Relaxed structures: CaPd2NiGa4

Films of CaPd2NiGa4 with (10-10) faces were cut to different thicknesses. Each has the bulk's composition, and bare surfaces. Indices refer to the conventional cell of the ordered crystal (R-3m). The in-plane lattice was held at the bulk's, and all atoms relaxed.

The (10-10) surface of CaPd2NiGa4 (R-3m), 3.6 Å film, relaxed in PBEsol:
24
Lattice="4.1735 0 0 0 26.4987 0 0 0 15.4096" pbc="T T F"
Ga 2.087 23.89 5.544
Ga 2.087 19.214 5.872
Ni 2.087 21.625 6.186
Ga 2.087 5.233 6.468
Pd 2.087 2.751 6.641
Pd 0 23.422 6.778
Ga 0 20.828 7
Ga 2.087 12.549 7.211
Pd 2.087 15.336 7.166
Ca 2.087 26.153 7.524
Ni 0 4.416 7.705
Ga 0 6.88 7.652
Ca 0 17.666 7.705
Ga 0 1.953 7.757
Ca 2.087 9.179 7.886
Pd 2.087 19.996 8.244
Ga 2.087 22.782 8.199
Ga 0 14.504 8.41
Pd 0 11.91 8.632
Pd 2.087 6.082 8.769
Ga 2.087 3.6 8.941
Ni 2.087 13.707 9.224
Ga 2.087 16.117 9.538
Ga 2.087 11.442 9.866

The (10-10) surface of CaPd2NiGa4 (R-3m), 4.8 Å film, relaxed in PBEsol:
32
Lattice="4.1735 0 0 0 26.4987 0 0 0 16.6144" pbc="T T F"
Pd 2.087 3.115 6.243
Ga 2.087 5.575 6.214
Ga 2.087 24.4 6.325
Ca 2.087 9.272 6.828
Ga 0 21.241 6.858
Ga 0 2.037 7.022
Ga 2.087 12.466 6.972
Ga 2.087 19.672 6.99
Ga 0 7.024 7.054
Ni 0 4.619 7.209
Pd 2.087 15.036 7.178
Pd 0 23.809 7.239
Ni 2.087 22.167 7.442
Pd 0 11.397 7.907
Ga 0 14.012 7.955
Ca 0 17.423 7.975
Ca 2.087 0.243 8.639
Ga 2.087 3.654 8.66
Pd 2.087 6.268 8.707
Ni 0 21.998 9.172
Pd 0 2.63 9.436
Ni 2.087 13.046 9.405
Pd 2.087 20.355 9.375
Ga 0 5.2 9.642
Ga 2.087 10.641 9.561
Ga 2.087 15.629 9.592
Ga 0 24.492 9.624
Ca 0 8.394 9.786
Ga 2.087 22.924 9.757
Ga 0 19.765 10.29
Ga 0 12.091 10.4
Pd 0 14.551 10.371

The (10-10) surface of CaPd2NiGa4 (R-3m), 4.8 Å film, relaxed in r2SCAN:
32
Lattice="4.1853 0 0 0 26.9144 0 0 0 16.6144" pbc="T T F"
Pd 2.093 3.291 6.175
Ga 2.093 5.757 6.2
Ga 2.093 24.611 6.173
Ca 2.093 9.451 6.806
Ga 0 21.504 6.903
Ga 0 2.209 6.967
Ga 0 7.181 7.004
Ga 2.093 12.659 6.999
Ga 2.093 19.952 7.141
Pd 0 24.105 7.124
Ni 0 4.782 7.176
Pd 2.093 15.238 7.216
Ni 2.093 22.456 7.44
Pd 0 11.602 7.902
Ga 0 14.221 7.997
Ca 0 17.703 8.178
Ca 2.093 0.24 8.436
Ga 2.093 3.722 8.617
Pd 2.093 6.341 8.713
Ni 0 22.402 9.174
Pd 0 2.705 9.398
Ni 2.093 13.161 9.439
Pd 2.093 20.753 9.49
Ga 0 24.905 9.473
Ga 0 5.284 9.615
Ga 2.093 10.762 9.61
Ga 2.093 15.734 9.647
Ga 2.093 23.353 9.711
Ca 0 8.492 9.808
Ga 0 12.186 10.414
Pd 0 14.652 10.439
Ga 0 20.246 10.441

The (10-10) surface of CaPd2NiGa4 (R-3m), 6.0 Å film, relaxed in PBEsol:
40
Lattice="4.1735 0 0 0 26.4987 0 0 0 17.8191" pbc="T T F"
Ga 2.087 19.669 6.279
Pd 2.087 2.879 6.532
Ga 2.087 5.379 6.507
Pd 2.087 14.709 6.5
Ga 2.087 24.336 6.533
Ga 2.087 12.174 6.553
Ca 2.087 9.024 6.794
Ni 2.087 21.997 6.874
Ga 0 6.899 7.51
Ga 0 1.983 7.566
Ga 0 14.02 7.624
Ca 0 17.661 7.63
Ni 0 4.488 7.689
Ga 0 21.083 7.663
Pd 0 23.704 7.728
Pd 0 11.407 7.772
Ga 2.087 15.734 8.706
Ga 2.087 3.714 8.779
Ca 2.087 0 8.91
Ni 2.087 13.249 8.91
Pd 2.087 20.041 8.864
Pd 2.087 6.457 8.955
Ga 2.087 22.785 9.04
Ga 2.087 10.765 9.113
Pd 0 15.092 10.047
Pd 0 2.795 10.091
Ni 0 22.011 10.13
Ga 0 5.416 10.156
Ca 0 8.837 10.189
Ga 0 12.478 10.195
Ga 0 19.6 10.309
Ga 0 24.516 10.253
Ni 2.087 4.502 10.945
Ca 2.087 17.475 11.025
Ga 2.087 2.163 11.287
Pd 2.087 11.79 11.319
Ga 2.087 14.325 11.266
Ga 2.087 21.12 11.313
Pd 2.087 23.62 11.287
Ga 2.087 6.829 11.54

The (10-10) surface of CaPd2NiGa4 (R-3m), 6.0 Å film, relaxed in r2SCAN:
40
Lattice="4.1853 0 0 0 26.9144 0 0 0 17.8191" pbc="T T F"
Ga 2.093 20.036 6.286
Pd 2.093 14.827 6.441
Pd 2.093 2.931 6.504
Ga 2.093 5.444 6.506
Ga 2.093 24.689 6.53
Ga 2.093 12.301 6.58
Ca 2.093 9.174 6.853
Ni 2.093 22.356 6.893
Ga 0 6.969 7.487
Ga 0 2.047 7.565
Ga 0 14.205 7.607
Ca 0 17.984 7.621
Ni 0 4.559 7.669
Ga 0 21.445 7.691
Pd 0 24.08 7.735
Pd 0 11.581 7.824
Ga 2.093 15.947 8.614
Ga 2.093 3.78 8.755
Ca 2.093 0 8.91
Ni 2.093 13.457 8.91
Pd 2.093 20.358 8.865
Pd 2.093 6.556 8.955
Ga 2.093 23.135 9.064
Ga 2.093 10.967 9.205
Pd 0 15.334 9.995
Pd 0 2.835 10.084
Ga 0 5.469 10.128
Ca 0 8.93 10.198
Ga 0 12.71 10.212
Ni 0 22.355 10.15
Ga 0 19.945 10.332
Ga 0 24.867 10.254
Ni 2.093 4.559 10.927
Ca 2.093 17.741 10.966
Ga 2.093 14.613 11.239
Ga 2.093 2.225 11.289
Ga 2.093 21.471 11.313
Pd 2.093 23.983 11.316
Pd 2.093 12.087 11.378
Ga 2.093 6.878 11.533
